Relaxed structures: InAs

One point defect at a time was put into InAs: In vacancy; In interstitial; H interstitial. The perfect cell has 32 atoms. Its lattice was held, and the atoms relaxed.

InAs (P42/mnm), relaxed in r2SCAN (our DFT code):
{"group": "P4_2/mnm", "cell": {"a": 7.452, "c": 4.327}, "sites": [["As", "4f", 0.1814, 0.1814, 0], ["In", "4g", 0.1774, 0.8226, 0]]}

InAs (P42/mnm), relaxed in SOGGA (VASP):
{"group": "P4_2/mnm", "cell": {"a": 7.408, "c": 4.304}, "sites": [["As", "4f", 0.1806, 0.1806, 0], ["In", "4g", 0.178, 0.822, 0]]}

InAs (P42/mnm), relaxed in r2SCAN+D3(BJ) (our DFT code):
{"group": "P4_2/mnm", "cell": {"a": 7.411, "c": 4.314}, "sites": [["As", "4f", 0.1818, 0.1818, 0], ["In", "4g", 0.1774, 0.8226, 0]]}

A neutral In vacancy in InAs (P42/mnm), 32-atom cell, relaxed in r2SCAN (our DFT code):
{"group": "Imm2", "cell": {"a": 10.539, "b": 17.308, "c": 10.539}, "sites": [["As", "4c", 0.1729, 0, 0.016], ["As", "4c", 0.1826, 0.5, 0.0004], ["As", "4d", 0, 0.1122, 0.3071], ["As", "4d", 0, 0.1233, 0.681], ["As", "4d", 0, 0.3748, 0.6813], ["As", "4d", 0, 0.3749, 0.3189], ["As", "8e", 0.1817, 0.2501, 0.0014], ["In", "2a", 0, 0, 0.8304], ["In", "2b", 0, 0.5, 0.1757], ["In", "2b", 0, 0.5, 0.8231], ["In", "4d", 0, 0.2448, 0.1827], ["In", "4d", 0, 0.2491, 0.8224], ["In", "8e", 0.1732, 0.1251, 0.4914], ["In", "8e", 0.1807, 0.3775, 0.5005]]}

A neutral In vacancy in InAs (P42/mnm), 32-atom cell, relaxed in PBEsol (our DFT code):
{"group": "Imm2", "cell": {"a": 10.511, "b": 17.265, "c": 10.511}, "sites": [["As", "4c", 0.1673, 0, 0.0242], ["As", "4c", 0.1821, 0.5, 0.9997], ["As", "4d", 0, 0.1095, 0.3046], ["As", "4d", 0, 0.1228, 0.6801], ["As", "4d", 0, 0.3749, 0.6797], ["As", "4d", 0, 0.375, 0.32], ["As", "8e", 0.1812, 0.25, 0.0011], ["In", "2a", 0, 0, 0.8319], ["In", "2b", 0, 0.5, 0.1759], ["In", "2b", 0, 0.5, 0.822], ["In", "4d", 0, 0.2444, 0.1835], ["In", "4d", 0, 0.2491, 0.8214], ["In", "8e", 0.173, 0.1251, 0.4902], ["In", "8e", 0.1825, 0.3788, 0.5001]]}

A neutral In vacancy in InAs (P42/mnm), 32-atom cell, relaxed in SOGGA (VASP):
{"group": "Imm2", "cell": {"a": 10.477, "b": 17.217, "c": 10.477}, "sites": [["As", "4c", 0.1654, 0, 0.0277], ["As", "4c", 0.1822, 0.5, 0.9995], ["As", "4d", 0, 0.1081, 0.3023], ["As", "4d", 0, 0.1226, 0.6802], ["As", "4d", 0, 0.3749, 0.6796], ["As", "4d", 0, 0.375, 0.3203], ["As", "8e", 0.1815, 0.25, 0.0011], ["In", "2a", 0, 0, 0.8327], ["In", "2b", 0, 0.5, 0.1759], ["In", "2b", 0, 0.5, 0.8218], ["In", "4d", 0, 0.2442, 0.1837], ["In", "4d", 0, 0.249, 0.8214], ["In", "8e", 0.1724, 0.125, 0.4892], ["In", "8e", 0.1829, 0.3793, 0.5002]]}

A neutral In vacancy in InAs (P42/mnm), 32-atom cell, relaxed in r2SCAN+D3(BJ) (our DFT code):
{"group": "Imm2", "cell": {"a": 10.48, "b": 17.254, "c": 10.48}, "sites": [["As", "4c", 0.1713, 0.5, 0.0195], ["As", "4c", 0.1831, 0, 0.0004], ["As", "4d", 0, 0.125, 0.319], ["As", "4d", 0, 0.1252, 0.6818], ["As", "4d", 0, 0.3769, 0.681], ["As", "4d", 0, 0.3896, 0.304], ["As", "8e", 0.1823, 0.2497, 0.0014], ["In", "2a", 0, 0, 0.1759], ["In", "2a", 0, 0, 0.8231], ["In", "2b", 0, 0.5, 0.8312], ["In", "4d", 0, 0.2511, 0.8223], ["In", "4d", 0, 0.2554, 0.1831], ["In", "8e", 0.1727, 0.3751, 0.49], ["In", "8e", 0.1813, 0.1221, 0.5009]]}

A neutral In interstitial in InAs (P42/mnm), 32-atom cell, relaxed in r2SCAN (our DFT code):
{"group": "C2/m", "cell": {"a": 14.905, "b": 17.308, "c": 10.539, "beta": 135.0}, "sites": [["As", "4i", 0.0456, 0, 0.8095], ["As", "4i", 0.0854, 0.5, 0.8174], ["As", "8j", 0.0688, 0.2485, 0.8099], ["As", "8j", 0.234, 0.3795, 0.2989], ["As", "8j", 0.2457, 0.1287, 0.314], ["In", "2b", 0, 0.5, 0], ["In", "4i", 0.2192, 0, 0.8072], ["In", "4i", 0.228, 0, 0.168], ["In", "8j", 0.0651, 0.3765, 0.3313], ["In", "8j", 0.0837, 0.1292, 0.343], ["In", "8j", 0.2412, 0.2531, 0.167]]}

A neutral In interstitial in InAs (P42/mnm), 32-atom cell, relaxed in PBEsol (our DFT code):
{"group": "C2/m", "cell": {"a": 14.865, "b": 17.265, "c": 10.511, "beta": 135.0}, "sites": [["As", "4i", 0.0446, 0, 0.8091], ["As", "4i", 0.0876, 0.5, 0.8206], ["As", "8j", 0.0696, 0.2481, 0.8105], ["As", "8j", 0.2319, 0.3799, 0.297], ["As", "8j", 0.2466, 0.1287, 0.3159], ["In", "2b", 0, 0.5, 0], ["In", "4i", 0.2181, 0, 0.8059], ["In", "4i", 0.2266, 0, 0.1676], ["In", "8j", 0.0633, 0.3767, 0.3291], ["In", "8j", 0.0845, 0.1294, 0.3449], ["In", "8j", 0.2408, 0.2531, 0.1674]]}

A neutral In interstitial in InAs (P42/mnm), 32-atom cell, relaxed in SOGGA (VASP):
{"group": "C2/m", "cell": {"a": 14.816, "b": 17.217, "c": 10.477, "beta": 135.0}, "sites": [["As", "4i", 0.0429, 0, 0.8074], ["As", "4i", 0.0887, 0.5, 0.8212], ["As", "8j", 0.0694, 0.2478, 0.8093], ["As", "8j", 0.23, 0.3802, 0.2946], ["As", "8j", 0.2469, 0.1288, 0.316], ["In", "2b", 0, 0.5, 0], ["In", "4i", 0.2176, 0, 0.806], ["In", "4i", 0.2248, 0, 0.1661], ["In", "8j", 0.0625, 0.3769, 0.3288], ["In", "8j", 0.0858, 0.1296, 0.3471], ["In", "8j", 0.2399, 0.2532, 0.1662]]}

A neutral In interstitial in InAs (P42/mnm), 32-atom cell, relaxed in r2SCAN+D3(BJ) (our DFT code):
{"group": "C2/m", "cell": {"a": 14.821, "b": 17.254, "c": 10.48, "beta": 135.0}, "sites": [["As", "4i", 0.0429, 0, 0.8055], ["As", "4i", 0.087, 0.5, 0.818], ["As", "8j", 0.0685, 0.2484, 0.8071], ["As", "8j", 0.2306, 0.3798, 0.2953], ["As", "8j", 0.2444, 0.1288, 0.3119], ["In", "2b", 0, 0.5, 0], ["In", "4i", 0.218, 0, 0.8054], ["In", "4i", 0.2244, 0, 0.1645], ["In", "8j", 0.064, 0.3769, 0.333], ["In", "8j", 0.085, 0.1297, 0.3466], ["In", "8j", 0.2387, 0.2534, 0.1645]]}

A neutral H interstitial in InAs (P42/mnm), 32-atom cell, relaxed in r2SCAN (our DFT code):
33
Lattice="-7.4523 7.4523 0 -7.4523 -7.4523 0 7.4523 0 8.6538" pbc="T T T"
As -8.687 -6.031 0
As -6.281 -1.835 0
In -8.886 -1.172 0
In -1.449 -1.244 0
H -5.645 -0.442 0
In -13.484 1.118 0
As -8.745 1.472 0
In -6.157 1.83 0
As -6.244 5.903 0
In -2.268 2.536 2.135
As -4.955 -5.32 2.179
As -9.932 -2.253 2.151
As -2.513 -2.309 2.16
As -4.936 2.273 2.232
In -9.768 2.488 2.214
In -5.136 4.955 2.192
In -5.15 -2.673 2.251
As -6.253 -1.51 4.312
As 1.199 -1.51 4.342
In -8.909 -1.234 4.345
In -1.457 -1.234 4.308
In -6.066 1.145 4.32
In 1.387 1.145 4.334
As -1.258 1.428 4.295
As -8.71 1.428 4.359
In 2.303 -2.673 6.403
As 2.516 2.273 6.421
In -2.316 2.488 6.44
In -2.268 -4.916 6.519
In -5.136 -2.497 6.462
As -2.48 -2.253 6.503
As -4.955 2.132 6.474
As -2.513 5.144 6.494

A neutral H interstitial in InAs (P42/mnm), 32-atom cell, relaxed in PBEsol (our DFT code):
33
Lattice="-7.4323 7.4323 0 -7.4323 -7.4323 0 7.4323 0 8.6325" pbc="T T T"
As -8.644 -6.012 0
As -6.286 -1.843 0
In -8.874 -1.157 0
In -1.457 -1.235 0
H -5.644 -0.431 0
In -13.431 1.107 0
As -8.708 1.478 0
In -6.117 1.81 0
As -6.243 5.883 0
As -9.925 -2.24 2.143
In -2.244 2.54 2.128
As -4.921 -5.313 2.174
In -5.153 -2.675 2.245
As -2.525 -2.296 2.154
As -4.902 2.263 2.233
In -9.723 2.493 2.21
In -5.139 4.931 2.186
As -6.257 -1.513 4.302
As 1.175 -1.513 4.33
In -8.904 -1.223 4.334
In -1.471 -1.223 4.299
In -6.034 1.131 4.311
In 1.398 1.131 4.321
As -8.669 1.429 4.35
As -1.236 1.429 4.283
In 2.28 -2.675 6.388
In -5.139 -2.501 6.446
As 2.531 2.263 6.4
In -2.291 2.493 6.422
In -2.244 -4.892 6.505
As -2.492 -2.24 6.489
As -4.921 2.119 6.459
As -2.525 5.137 6.478

A neutral H interstitial in InAs (P42/mnm), 32-atom cell, relaxed in SOGGA (VASP):
33
Lattice="-7.4082 7.4082 0 -7.4082 -7.4082 0 7.4082 0 8.6086" pbc="T T T"
As -8.581 -5.964 0
As -6.302 -1.862 0
In -1.481 -1.199 0
In -8.868 -1.115 0
H -5.619 -0.462 0
In -13.357 1.064 0
As -8.653 1.51 0
In -6.063 1.798 0
As -6.257 5.826 0
As -2.558 -2.254 2.147
As -9.923 -2.198 2.136
In -2.202 2.571 2.121
As -4.869 -5.335 2.168
In -5.172 -2.709 2.236
As -4.847 2.227 2.232
In -9.662 2.525 2.207
In -5.15 4.883 2.184
As -6.274 -1.542 4.288
As 1.134 -1.542 4.321
In -8.908 -1.182 4.325
In -1.5 -1.182 4.284
In -5.986 1.09 4.298
In 1.422 1.09 4.31
As -8.607 1.457 4.338
As -1.199 1.457 4.27
In 2.236 -2.709 6.373
In -5.15 -2.525 6.425
As -4.869 2.073 6.44
As 2.561 2.227 6.377
In -2.254 2.525 6.402
In -2.202 -4.837 6.488
As -2.514 -2.198 6.473
As -2.558 5.154 6.462

A neutral H interstitial in InAs (P42/mnm), 32-atom cell, relaxed in r2SCAN+D3(BJ) (our DFT code):
33
Lattice="-7.4107 7.4107 0 -7.4107 -7.4107 0 7.4107 0 8.6272" pbc="T T T"
As -8.571 -5.934 0
As -6.323 -1.881 0
In -1.498 -1.17 0
In -8.891 -1.099 0
H -5.623 -0.518 0
In -13.347 1.047 0
As -8.641 1.529 0
In -6.046 1.766 0
As -6.274 5.808 0
As -9.939 -2.175 2.144
In -2.189 2.592 2.13
As -4.857 -5.357 2.174
In -5.188 -2.729 2.241
As -2.575 -2.226 2.151
As -4.836 2.2 2.23
In -9.653 2.55 2.209
In -5.164 4.866 2.188
As -6.289 -1.567 4.298
As 1.121 -1.567 4.329
In -8.926 -1.154 4.335
In -1.515 -1.154 4.292
In -5.97 1.069 4.305
In 1.441 1.069 4.322
As -8.592 1.488 4.343
As -1.182 1.488 4.284
In 2.222 -2.729 6.387
In -5.164 -2.545 6.439
As 2.575 2.2 6.397
In -2.243 2.55 6.419
In -2.189 -4.818 6.498
As -2.528 -2.175 6.483
As -4.857 2.054 6.453
As -2.575 5.185 6.476
